Relaxed structures: YTaO4

One point defect at a time was put into YTaO4: O vacancy (3-fold site); Y vacancy; Y-on-Ta antisite. The perfect cell has 24 atoms. Its lattice was held, and the atoms relaxed.

YTaO4 (Pmn21), relaxed in r2SCAN+D3(BJ)-ATM:
{"group": "Pmn2_1", "cell": {"a": 3.548, "b": 7.758, "c": 5.467}, "sites": [["O", "2a", 0, 0.0912, 0.1416], ["O", "2a", 0, 0.1049, 0.5877], ["O", "2a", 0, 0.6044, 0.3756], ["O", "2a", 0, 0.6864, 0.8791], ["Ta", "2a", 0, 0.9232, 0.8596], ["Y", "2a", 0, 0.4117, 0.6565]]}

A neutral O vacancy (3-fold site) in YTaO4 (Pmn21), 24-atom cell, relaxed in HSE06:
23
Lattice="-3.5446 0 -5.4596 3.5446 0 -5.4596 0 -7.9108 0" pbc="T T T"
O 0.02 -2.463 -10.205
Ta 0.001 -0.603 -10.169
Y -0.023 -4.64 -8.988
O -0.018 -7.039 -8.785
O 1.772 -5.46 -7.63
Ta -1.772 -7.293 -7.454
Ta 1.772 -7.31 -7.456
O -1.772 -5.446 -7.522
O -0.009 -3.206 -7.439
O 0.019 -7.271 -6.351
Y -1.772 -3.176 -6.267
Y 1.772 -3.21 -6.257
O -1.772 -0.823 -5.927
O 1.772 -0.821 -5.899
O 1.772 -4.711 -4.752
O -0.02 -2.463 -4.745
Ta -0.001 -0.603 -4.71
Y 0.023 -4.64 -3.528
O 1.772 -0.736 -3.461
O -1.772 -0.733 -3.445
O 0.018 -7.039 -3.325
O 0.009 -3.206 -1.98
O -0.019 -7.271 -0.891

A neutral O vacancy (3-fold site) in YTaO4 (Pmn21), 24-atom cell, relaxed in PBEsol:
23
Lattice="-3.5409 0 -5.4684 3.5409 0 -5.4684 0 -7.748 0" pbc="T T T"
O 0.049 -2.493 -10.226
Ta 0.003 -0.598 -10.178
Y -0.04 -4.523 -8.994
O -0.024 -6.886 -8.774
O 1.77 -5.28 -7.666
Ta -1.77 -7.152 -7.462
Ta 1.77 -7.162 -7.454
O -1.77 -5.262 -7.515
O -0.008 -3.066 -7.473
O 0.022 -7.094 -6.343
Y 1.77 -3.175 -6.281
Y -1.77 -3.118 -6.306
O -1.77 -0.83 -5.958
O 1.77 -0.831 -5.904
O 1.77 -4.683 -4.774
O -0.049 -2.493 -4.758
Ta -0.003 -0.598 -4.71
Y 0.04 -4.523 -3.526
O 1.77 -0.754 -3.47
O -1.77 -0.737 -3.448
O 0.024 -6.886 -3.306
O 0.008 -3.066 -2.005
O -0.022 -7.094 -0.875

A neutral O vacancy (3-fold site) in YTaO4 (Pmn21), 24-atom cell, relaxed in r2SCAN:
23
Lattice="-3.5564 0 -5.4769 3.5564 0 -5.4769 0 -7.8042 0" pbc="T T T"
O 0.039 -2.483 -10.244
Ta -0.002 -0.602 -10.188
Y -0.033 -4.562 -9.027
O -0.033 -6.935 -8.809
O 1.778 -5.344 -7.675
Ta -1.778 -7.202 -7.47
Ta 1.778 -7.21 -7.457
O -1.778 -5.327 -7.534
O -0.007 -3.105 -7.488
O 0.024 -7.158 -6.364
Y 1.778 -3.187 -6.298
Y -1.778 -3.138 -6.318
O -1.778 -0.814 -5.935
O 1.778 -0.821 -5.889
O 1.778 -4.706 -4.795
O -0.039 -2.483 -4.767
Ta 0.002 -0.602 -4.711
Y 0.033 -4.562 -3.55
O 1.778 -0.771 -3.442
O -1.778 -0.736 -3.428
O 0.033 -6.935 -3.332
O 0.007 -3.105 -2.012
O -0.024 -7.158 -0.887

A neutral O vacancy (3-fold site) in YTaO4 (Pmn21), 24-atom cell, relaxed in r2SCAN+D3(BJ)-ATM:
23
Lattice="-3.5484 0 -5.4674 3.5484 0 -5.4674 0 -7.7576 0" pbc="T T T"
O 0.04 -2.483 -10.234
Ta -0.002 -0.602 -10.165
Y -0.031 -4.533 -9.019
O -0.029 -6.896 -8.776
O 1.774 -5.298 -7.661
Ta -1.774 -7.156 -7.45
O -1.774 -5.281 -7.52
O -0.007 -3.066 -7.49
Ta 1.774 -7.166 -7.439
O 0.024 -7.1 -6.335
Y 1.774 -3.178 -6.298
Y -1.774 -3.127 -6.317
O -1.774 -0.813 -5.927
O 1.774 -0.823 -5.883
O 1.774 -4.701 -4.795
O -0.04 -2.483 -4.767
Ta 0.002 -0.602 -4.698
Y 0.031 -4.533 -3.551
O 1.774 -0.77 -3.439
O -1.774 -0.742 -3.42
O 0.029 -6.896 -3.309
O 0.007 -3.066 -2.023
O -0.024 -7.1 -0.868

A neutral Y vacancy in YTaO4 (Pmn21), 24-atom cell, spin-polarized, relaxed in HSE06:
23
Lattice="-3.5446 0 -5.4596 3.5446 0 -5.4596 0 -7.9108 0" pbc="T T T"
O 0 -2.355 -10.447
Ta 0 -0.584 -10.043
O 0 -7.28 -8.333
O 0 -2.975 -7.611
Ta -1.779 -7.258 -7.423
Ta 1.779 -7.258 -7.423
O -1.874 -5.428 -7.376
O 1.874 -5.428 -7.376
Y -1.819 -3.266 -6.306
Y 1.819 -3.266 -6.306
O -1.511 -0.904 -6.244
O 1.511 -0.904 -6.244
O 0 -6.906 -5.866
O 0 -2.537 -4.893
O -1.832 -4.909 -4.761
O 1.832 -4.909 -4.761
Ta 0 -0.597 -4.807
O -1.767 -0.564 -3.722
O 1.767 -0.564 -3.722
Y 0 -4.738 -3.49
O 0 -7.163 -3.053
O 0 -3.169 -2.103
O 0 -7.318 -0.609

A neutral Y vacancy in YTaO4 (Pmn21), 24-atom cell, spin-polarized, relaxed in PBEsol:
23
Lattice="-3.5409 0 -5.4684 3.5409 0 -5.4684 0 -7.748 0" pbc="T T T"
O 0 -2.362 -10.41
Ta 0 -0.571 -10.068
O 0 -7.137 -8.339
O 0 -2.86 -7.49
Ta -1.791 -7.114 -7.44
Ta 1.791 -7.114 -7.44
O -1.876 -5.272 -7.444
O 1.876 -5.272 -7.444
Y -1.819 -3.238 -6.32
Y 1.819 -3.238 -6.32
O -1.548 -0.863 -6.18
O 1.548 -0.863 -6.18
O 0 -6.722 -5.894
O 0 -2.516 -4.902
O -1.766 -4.907 -4.83
O 1.766 -4.907 -4.83
Ta 0 -0.556 -4.784
O -1.763 -0.583 -3.696
O 1.763 -0.583 -3.696
Y 0 -4.585 -3.569
O 0 -7.004 -3.083
O 0 -3.022 -2.13
O 0 -7.133 -0.643

A neutral Y vacancy in YTaO4 (Pmn21), 24-atom cell, spin-polarized, relaxed in r2SCAN:
23
Lattice="-3.5564 0 -5.4769 3.5564 0 -5.4769 0 -7.8042 0" pbc="T T T"
O 0 -2.354 -10.475
Ta 0 -0.587 -10.049
O 0 -7.191 -8.317
O 0 -2.854 -7.647
Ta -1.799 -7.166 -7.446
Ta 1.799 -7.166 -7.446
O -1.878 -5.328 -7.422
O 1.878 -5.328 -7.422
Y -1.822 -3.241 -6.348
Y 1.822 -3.241 -6.348
O -1.498 -0.889 -6.248
O 1.498 -0.889 -6.248
O 0 -6.763 -5.823
O 0 -2.549 -4.916
O -1.847 -4.894 -4.793
O 1.847 -4.894 -4.793
Ta 0 -0.582 -4.805
O -1.772 -0.575 -3.722
O 1.772 -0.575 -3.722
Y 0 -4.634 -3.563
O 0 -7.073 -3.051
O 0 -3.07 -2.135
O 0 -7.224 -0.601

A neutral Y vacancy in YTaO4 (Pmn21), 24-atom cell, spin-polarized, relaxed in r2SCAN+D3(BJ)-ATM:
23
Lattice="-3.5484 0 -5.4674 3.5484 0 -5.4674 0 -7.7576 0" pbc="T T T"
O 0 -2.357 -10.45
Ta 0 -0.589 -10.03
O 0 -7.144 -8.304
O 0 -2.821 -7.641
Ta -1.796 -7.12 -7.432
Ta 1.796 -7.12 -7.432
O -1.872 -5.284 -7.42
O 1.872 -5.284 -7.42
Y -1.819 -3.225 -6.34
Y 1.819 -3.225 -6.34
O -1.5 -0.884 -6.226
O 1.5 -0.884 -6.226
O 0 -6.714 -5.814
O 0 -2.547 -4.91
O -1.849 -4.884 -4.786
O 1.849 -4.884 -4.786
Ta 0 -0.578 -4.791
O -1.767 -0.584 -3.706
O 1.767 -0.584 -3.706
Y 0 -4.594 -3.565
O 0 -7.025 -3.049
O 0 -3.028 -2.137
O 0 -7.175 -0.601

A neutral Y-on-Ta antisite in YTaO4 (Pmn21), 24-atom cell, spin-polarized, relaxed in HSE06:
24
Lattice="-3.5446 0 -5.4596 3.5446 0 -5.4596 0 -7.9108 0" pbc="T T T"
O 0 -2.821 -10.627
Y 0 -0.763 -10.042
Y 0 -4.765 -9.144
O 0 -7.154 -8.298
O 0 -3.16 -7.73
O -1.802 -5.37 -7.553
O 1.802 -5.37 -7.553
Ta -1.876 -7.248 -7.421
Ta 1.876 -7.248 -7.421
Y -1.657 -3.303 -6.331
Y 1.657 -3.303 -6.331
O -1.495 -0.796 -6.091
O 1.495 -0.796 -6.091
O 0 -6.866 -5.861
O -1.696 -4.83 -4.81
O 1.696 -4.83 -4.81
O 0 -2.538 -4.796
Ta 0 -0.63 -4.624
Y 0 -4.638 -3.554
O -1.605 -0.717 -3.428
O 1.605 -0.717 -3.428
O 0 -6.942 -3.203
O 0 -2.929 -2.01
O 0 -7.195 -0.791

A neutral Y-on-Ta antisite in YTaO4 (Pmn21), 24-atom cell, spin-polarized, relaxed in PBEsol:
24
Lattice="-3.5409 0 -5.4684 3.5409 0 -5.4684 0 -7.748 0" pbc="T T T"
O 0 -2.836 -10.494
Y 0 -0.727 -10.044
Y 0 -4.701 -9.133
O 0 -6.994 -8.35
O 0 -3.013 -7.772
O -1.763 -5.205 -7.587
O 1.763 -5.205 -7.587
Ta -1.851 -7.109 -7.387
Ta 1.851 -7.109 -7.387
Y -1.705 -3.194 -6.389
Y 1.705 -3.194 -6.389
O -1.6 -0.836 -6.049
O 1.6 -0.836 -6.049
O 0 -6.766 -5.887
O -1.724 -4.779 -4.872
O 1.724 -4.779 -4.872
O 0 -2.508 -4.866
Ta 0 -0.555 -4.648
Y 0 -4.536 -3.606
O -1.594 -0.712 -3.398
O 1.594 -0.712 -3.398
O 0 -6.782 -3.16
O 0 -2.932 -2.097
O 0 -6.96 -0.76

A neutral Y-on-Ta antisite in YTaO4 (Pmn21), 24-atom cell, spin-polarized, relaxed in r2SCAN:
24
Lattice="-3.5564 0 -5.4769 3.5564 0 -5.4769 0 -7.8042 0" pbc="T T T"
O 0 -2.846 -10.643
Y 0 -0.777 -10.03
Y 0 -4.74 -9.182
O 0 -7.068 -8.306
O 0 -3.046 -7.83
O -1.782 -5.262 -7.599
O 1.782 -5.262 -7.599
Ta -1.875 -7.152 -7.399
Ta 1.875 -7.152 -7.399
Y -1.668 -3.227 -6.403
Y 1.668 -3.227 -6.403
O -1.548 -0.818 -6.075
O 1.548 -0.818 -6.075
O 0 -6.767 -5.833
O -1.71 -4.806 -4.876
O 1.71 -4.806 -4.876
O 0 -2.52 -4.847
Ta 0 -0.574 -4.633
Y 0 -4.58 -3.607
O -1.599 -0.714 -3.407
O 1.599 -0.714 -3.407
O 0 -6.841 -3.151
O 0 -2.884 -2.078
O 0 -7.049 -0.741

A neutral Y-on-Ta antisite in YTaO4 (Pmn21), 24-atom cell, spin-polarized, relaxed in r2SCAN+D3(BJ)-ATM:
24
Lattice="-3.5484 0 -5.4674 3.5484 0 -5.4674 0 -7.7576 0" pbc="T T T"
O 0 -2.845 -10.638
Y 0 -0.789 -9.994
Y 0 -4.713 -9.181
O 0 -7.027 -8.286
O 0 -3.004 -7.839
O -1.775 -5.218 -7.596
O 1.775 -5.218 -7.596
Ta -1.87 -7.106 -7.374
Ta 1.87 -7.106 -7.374
Y -1.662 -3.204 -6.404
Y 1.662 -3.204 -6.404
O -1.548 -0.815 -6.048
O 1.548 -0.815 -6.048
O 0 -6.719 -5.825
O -1.704 -4.794 -4.884
O 1.704 -4.794 -4.884
O 0 -2.513 -4.84
Ta 0 -0.568 -4.616
Y 0 -4.55 -3.61
O -1.593 -0.72 -3.383
O 1.593 -0.72 -3.383
O 0 -6.798 -3.137
O 0 -2.852 -2.086
O 0 -6.999 -0.725
